Computed properties of In3BN4 (R-3m)

In3BN4 was derived from In3AlN4 (R-3m; itself made from InN by substitution) by replacing Al by B.

How was it computed?
The geometry is from r2SCAN (VASP, 520 eV cutoff) under symmetry constraints. Single-point runs followed with the hybrid PBE0 (VASP). Values from PBEsol (VASP) follow a separate relaxation.

Computing times, on virtual CPUs of a shared Intel Xeon server
Method | k-points | One run
r2SCAN (VASP) | 9×9×9 | 4.8 min on 1 CPU
PBEsol (VASP) | 9×9×9 | 2.1 min on 1 CPU
LAK (VASP) | 9×9×9 | 2.4 min on 4 CPUs
PBE0 (VASP) | 5×5×5 | 9.4 min on 16 CPUs
One run is the wall time to compute the 8-atom cell from scratch, at fixed geometry with those k-points, plus any analysis of its bands, orbitals and charges, which differs between methods.

A machine-learned potential finds that this structure, once disturbed, distorts and gains at least 731 meV per atom.

Where are the atoms?
data_In3BN4
_symmetry_space_group_name_H-M 'R-3m'
_symmetry_Int_Tables_number 166
_cell_length_a 3.128
_cell_length_b 3.128
_cell_length_c 30.886
_cell_angle_alpha 90
_cell_angle_beta 90
_cell_angle_gamma 120
loop_
_atom_site_label
_atom_site_fract_x
_atom_site_fract_y
_atom_site_fract_z
N1 0 0 0.3781
N2 0 0 0.1362
B1 0 0 0.5
In1 0 0 0
In2 0 0 0.2436

In has 6 N at 2.27 to 2.31 Å; B has 6 N at 2.04 Å.

What is known of its stability?
At 0 K, PBEsol finds it unstable, with imaginary vibration at the zone centre (down to 599i cm⁻¹). In r2SCAN it is unstable against its elements.

What does the calculation predict?
Band gap (eV): r2SCAN gives 0.58, PBE0 gives 1.77, PBEsol gives 0.30
Formation energy (eV/atom): r2SCAN gives 0.557, PBEsol gives 0.557
Volume per atom (Å³): r2SCAN gives 10.90, PBEsol gives 10.78
Harmonic-mean electron mass (m_e): r2SCAN gives 0.117
Harmonic-mean hole mass (m_e): r2SCAN gives 0.57, PBEsol gives 0.56
Highest TO phonon at Γ (cm⁻¹): PBEsol gives 662

In r2SCAN the gap is indirect; the valence edge is mainly N p; the conduction edge is mainly N s and In s. The tight-binding model GFN1-xTB disagrees on the volume per atom, giving 12.33 Å³.